Tetragonal La2P from first principles

This crystal was built from La2Sb (I4/mmm) by replacing Sb by P.

The geometry is from r2SCAN (VASP, 450 eV cutoff) under symmetry constraints. Values from PBEsol (VASP) and the machine-learned potential MACE-MPA-0 follow a separate relaxation.

Computing times, on virtual CPUs of a shared Intel Xeon server
Method | k-points | One run
r2SCAN (VASP) | 8×8×8 | 3.8 min on 2 CPUs
PBEsol (VASP) | 8×8×8 | 4.4 min on 1 CPU
MACE-MPA-0 | n/a | under 1 s on 1 CPU
One run is the wall time to compute the 6-atom cell from scratch, at fixed geometry with those k-points, plus any analysis of its bands, orbitals and charges, which differs between methods.

The formation energy's elemental references include orthorhombic P. The density of states is a broadened average over interpolated bands, and can be 20% or more from the value at the Fermi level itself.

Formation energy (eV/atom): r2SCAN gives −1.119, PBEsol gives −1.005, MACE-MPA-0 gives −0.977
Volume per atom (Å³): r2SCAN gives 27.41, PBEsol gives 26.03, MACE-MPA-0 gives 26.80
Bulk modulus (GPa): MACE-MPA-0 gives 64
Density of states at E_F (states/eV per atom): r2SCAN gives 1.19, PBEsol gives 1.25
Shear modulus (GPa): MACE-MPA-0 gives 35
Debye temperature from elasticity (K): MACE-MPA-0 gives 259

It has no band gap in r2SCAN, and the states at the Fermi level are mainly La d.

At 0 K, MACE-MPA-0 finds no imaginary vibration in a supercell of 24 atoms.

{"space_group": "I4/mmm (No. 139)", "abc_angstrom": [4.392, 4.392, 17.052], "angles": [90, 90, 90], "sites": [["P", "4e", 0, 0, 0.1368], ["La", "4e", 0, 0, 0.3191], ["La", "4c", 0, 0.5, 0]]}